Relaxed structures: BaSi2

In BaSi2, one Si atom in 16 (site 3 of 3) was replaced by Be or Pd. All runs used one cell of 24 atoms, in which the atoms and the lattice relaxed.

BaSi2 (Pnma), relaxed in PBEsol (our DFT code):
{"group": "Pnma", "cell": {"a": 8.862, "b": 6.62, "c": 11.347}, "sites": [["Ba", "4c", 0.0163, 0.25, 0.189], ["Ba", "4c", 0.1599, 0.75, 0.4048], ["Si", "4c", 0.0855, 0.75, 0.0927], ["Si", "4c", 0.1938, 0.25, 0.4639], ["Si", "8d", 0.1893, 0.0689, 0.6467]]}

BaSi2 (Pnma), relaxed in rev-vdW-DF2 (CP2K):
{"group": "Pnma", "cell": {"a": 8.913, "b": 6.729, "c": 11.562}, "sites": [["Ba", "4c", 0.0135, 0.25, 0.1933], ["Ba", "4c", 0.1582, 0.75, 0.4067], ["Si", "4c", 0.0804, 0.75, 0.0891], ["Si", "4c", 0.1977, 0.25, 0.465], ["Si", "8d", 0.1955, 0.071, 0.6457]]}

Be substituting for Si (site 3 of 3) in BaSi2 (Pnma), 1 in 16, relaxed in PBEsol (our DFT code):
24
Lattice="-0.0206 -6.6551 0.014 -8.7743 -0.0275 -0.1068 -0.1384 0.0244 -11.2914" pbc="T T T"
Si -6.244 -1.634 -10.973
Ba -6.078 -4.979 -10.316
Si -0.953 -5.074 -10.029
Be -2.836 -6.158 -9.714
Si -2.81 -3.63 -9.745
Ba -0.267 -1.652 -9.118
Ba -4.591 -1.701 -7.854
Si -7.176 -6.216 -7.411
Si -7.159 -3.8 -7.39
Si -5.118 -5.035 -6.977
Ba -1.466 -4.991 -6.678
Si -1.72 -1.662 -6.078
Si -7.009 -5.025 -5.355
Ba -7.393 -1.679 -4.647
Si -3.687 -1.659 -4.647
Si -1.697 -2.854 -3.994
Si -1.696 -0.461 -4.002
Ba -4.289 -4.983 -3.545
Ba -8.789 -4.988 -2.095
Si -6.1 -2.869 -1.75
Si -6.11 -0.469 -1.759
Si -8.088 -1.675 -1.117
Ba -3.028 -1.637 -1.113
Si -2.894 -5.069 -0.302

Be substituting for Si (site 3 of 3) in BaSi2 (Pnma), 1 in 16, relaxed in r2SCAN (our DFT code):
24
Lattice="-0.0166 -6.7844 0.0144 -8.9879 -0.0222 -0.099 -0.1286 0.025 -11.5541" pbc="T T T"
Si -6.429 -1.67 -11.255
Ba -6.176 -5.078 -10.525
Si -0.951 -5.128 -10.283
Be -2.755 -6.335 -10.036
Si -2.788 -3.698 -10.013
Ba -0.225 -1.677 -9.293
Ba -4.662 -1.725 -8.085
Si -7.294 -6.301 -7.532
Si -7.288 -3.898 -7.522
Si -5.269 -5.113 -7.042
Ba -1.469 -5.09 -6.836
Si -1.799 -1.696 -6.189
Si -7.153 -5.108 -5.485
Si -3.762 -1.692 -4.797
Ba -7.603 -1.705 -4.74
Si -1.791 -2.883 -4.114
Si -1.791 -0.496 -4.124
Ba -4.421 -5.079 -3.586
Ba -0.037 -5.06 -2.054
Si -6.302 -2.896 -1.762
Si -6.309 -0.502 -1.764
Ba -3.137 -1.668 -1.157
Si -8.273 -1.704 -1.102
Si -2.926 -5.153 -0.268

Pd substituting for Si (site 3 of 3) in BaSi2 (Pnma), 1 in 16, relaxed in PBEsol (our DFT code):
24
Lattice="0.1466 -6.5326 0.1167 -8.6539 0.1954 0.038 0.0511 0.2027 -11.5105" pbc="T T T"
Si -5.472 -1.121 -10.911
Si -1.058 -5.198 -10.27
Pd -3.383 -6.153 -10.198
Ba -6.069 -4.473 -10.237
Si -2.827 -3.623 -9.786
Ba -0.129 -1.705 -9.304
Ba -4.355 -1.413 -7.801
Si -6.908 -5.874 -7.267
Si -6.912 -3.437 -7.244
Ba -1.292 -4.822 -6.851
Si -4.895 -4.658 -6.819
Si -1.472 -1.525 -6.15
Si -6.818 -4.654 -5.217
Si -3.406 -1.484 -4.632
Ba -7.022 -1.34 -4.486
Si -1.405 -2.68 -4.073
Si -1.413 -0.254 -4.139
Ba -3.985 -4.696 -3.537
Ba -8.387 -4.543 -1.944
Si -5.668 -0.133 -1.561
Si -5.703 -2.541 -1.448
Ba -2.565 -1.447 -1.217
Si -7.626 -1.173 -0.737
Si -2.704 -4.666 -0.442

Pd substituting for Si (site 3 of 3) in BaSi2 (Pnma), 1 in 16, relaxed in r2SCAN (our DFT code):
24
Lattice="0.1603 -6.689 0.1 -8.852 0.2144 0.0679 0.0899 0.1745 -11.7552" pbc="T T T"
Si -5.565 -1.115 -11.207
Pd -3.404 -6.311 -10.478
Si -1.049 -5.365 -10.457
Ba -6.11 -4.587 -10.468
Si -2.781 -3.751 -10.022
Ba -0.076 -1.742 -9.452
Ba -4.401 -1.463 -8.027
Si -6.965 -5.986 -7.396
Si -6.959 -3.577 -7.395
Ba -1.24 -4.942 -6.976
Si -4.963 -4.793 -6.888
Si -1.551 -1.563 -6.24
Si -6.874 -4.765 -5.354
Si -3.469 -1.53 -4.757
Ba -7.201 -1.381 -4.628
Si -1.476 -2.712 -4.165
Si -1.488 -0.306 -4.229
Ba -4.066 -4.811 -3.534
Ba -8.588 -4.669 -2.004
Si -5.943 -0.182 -1.618
Si -5.904 -2.566 -1.452
Ba -2.676 -1.473 -1.227
Si -7.807 -1.253 -0.67
Si -2.665 -4.759 -0.405

Pd substituting for Si (site 3 of 3) in BaSi2 (Pnma), 1 in 16, relaxed in rev-vdW-DF2 (CP2K):
24
Lattice="0.1309 -6.6589 0.1093 -8.7476 0.1767 0.059 0.079 0.1906 -11.7139" pbc="T T T"
Si -5.513 -1.117 -11.143
Si -0.994 -5.277 -10.432
Ba -6.048 -4.582 -10.433
Pd -3.298 -6.321 -10.336
Si -2.789 -3.694 -9.986
Ba -0.091 -1.707 -9.416
Ba -4.385 -1.486 -7.972
Si -6.916 -6.003 -7.377
Si -6.91 -3.568 -7.376
Ba -1.269 -4.923 -6.958
Si -4.896 -4.803 -6.872
Si -1.546 -1.559 -6.242
Si -6.841 -4.765 -5.317
Si -3.484 -1.528 -4.734
Ba -7.133 -1.397 -4.62
Si -1.471 -2.73 -4.157
Si -1.484 -0.292 -4.211
Ba -4.056 -4.803 -3.521
Ba -8.507 -4.662 -2.011
Si -5.888 -0.189 -1.631
Si -5.84 -2.594 -1.452
Ba -2.649 -1.484 -1.245
Si -7.775 -1.252 -0.683
Si -2.67 -4.762 -0.421
